Relaxed structures: MnFe2CoNi2

Films of MnFe2CoNi2 with (001) faces were cut to different thicknesses. Each has the bulk's composition, and bare surfaces. Indices refer to the conventional cell of the ordered crystal (P2/m). The in-plane lattice was held at the bulk's, and all atoms relaxed.

The (001) surface of MnFe2CoNi2 (P2/m), 6.1 Å film, spin-polarized, relaxed in PBE (VASP):
6
Lattice="4.1674 0 0 0 2.7604 0 0 0 17.1294" pbc="T T F"
Fe 1.421 0 6.527
Ni 3.505 1.38 6.587
Mn 3.505 0 8.565
Co 1.421 1.38 8.565
Ni 3.505 1.38 10.542
Fe 1.421 0 10.602

The (001) surface of MnFe2CoNi2 (P2/m), 12.2 Å film, spin-polarized, relaxed in PBE (VASP):
12
Lattice="4.1674 0 0 0 2.7604 0 0 0 23.2267" pbc="T T F"
Fe 1.402 0 6.542
Ni 3.486 1.38 6.587
Co 1.4 1.38 8.546
Mn 3.484 0 8.557
Fe 1.495 0 10.636
Ni 3.567 1.38 10.582
Fe 0.022 0 12.591
Ni 2.117 1.38 12.645
Mn 2.2 0 14.67
Co 0.117 1.38 14.68
Ni 2.198 1.38 16.64
Fe 0.115 0 16.685

The (001) surface of MnFe2CoNi2 (P2/m), 18.3 Å film, spin-polarized, relaxed in PBE (VASP):
18
Lattice="4.1674 0 0 0 2.7604 0 0 0 29.3241" pbc="T T F"
Fe 1.402 0 6.543
Ni 3.487 1.38 6.588
Co 1.398 1.38 8.547
Mn 3.484 0 8.558
Fe 1.495 0 10.636
Ni 3.566 1.38 10.584
Fe 0.02 0 12.596
Ni 2.118 1.38 12.644
Mn 2.179 0 14.662
Co 0.096 1.38 14.662
Fe 0.171 0 16.728
Ni 2.241 1.38 16.68
Fe 2.864 0 18.688
Ni 0.793 1.38 18.74
Mn 0.875 0 20.766
Co 2.96 1.38 20.778
Ni 0.872 1.38 22.736
Fe 2.956 0 22.781
